ScInAl2S6 (R3)

ScInAl2S6 was derived from ScInAl2O6 (R3; itself made from In2O3 by substitution) by replacing O by S.

We optimised the atoms and lattice with plane-wave PBEsol in VASP, keeping the symmetry. For comparison we relaxed it with the machine-learned potential MACE-MPA-0.

Computing times, on virtual CPUs of a shared Intel Xeon server
Method | k-points | One run
PBEsol (VASP) | 5×5×5 | 2.2 min on 1 CPU
MACE-MPA-0 | n/a | under 1 s on 1 CPU
One run is the wall time to compute the 10-atom cell from scratch, at fixed geometry with those k-points, plus any analysis of its bands, orbitals and charges, which differs between methods.

The formation energy's elemental references include the S8 molecule.

Property | PBEsol | MACE-MPA-0
Band gap (eV) | 1.89 | n/a
Formation energy (eV/atom) | −1.145 | −1.072
Volume per atom (Å³) | 19.11 | 19.64
Mean static permittivity | 19.3 | n/a
Bulk modulus (GPa) | 92 | 86
Harmonic-mean electron mass (m_e) | 0.881 | n/a
Harmonic-mean hole mass (m_e) | 1.00 | n/a
Long-wavelength refractive index | 2.90 | n/a
Shear modulus (GPa) | 39 | 34
Debye temperature from elasticity (K) | 417 | 390

In PBEsol the gap is indirect; the valence edge is mainly S p; the conduction edge is mainly Sc d and In s.

At 0 K, PBEsol finds no imaginary vibration at the zone centre.

The crystal is trigonal (R3). Its primitive cell in POSCAR format:
ScInAl2S6
1.0
3.1347 1.8098 5.6151
-3.1347 1.8098 5.6151
0 -3.6196 5.6151
S Al Sc In
6 2 1 1
Direct
0.0467 0.7371 0.4711
0.7371 0.4711 0.0467
0.4711 0.0467 0.7371
0.9268 0.249 0.5811
0.5811 0.9268 0.249
0.249 0.5811 0.9268
0.6517 0.6517 0.6517
0.8489 0.8489 0.8489
0.3429 0.3429 0.3429
0.1446 0.1446 0.1446

Sc has 6 S at 2.53 to 2.56 Å; Al has 6 S at 2.40 to 2.47 Å; In has 6 S at 2.52 to 2.74 Å.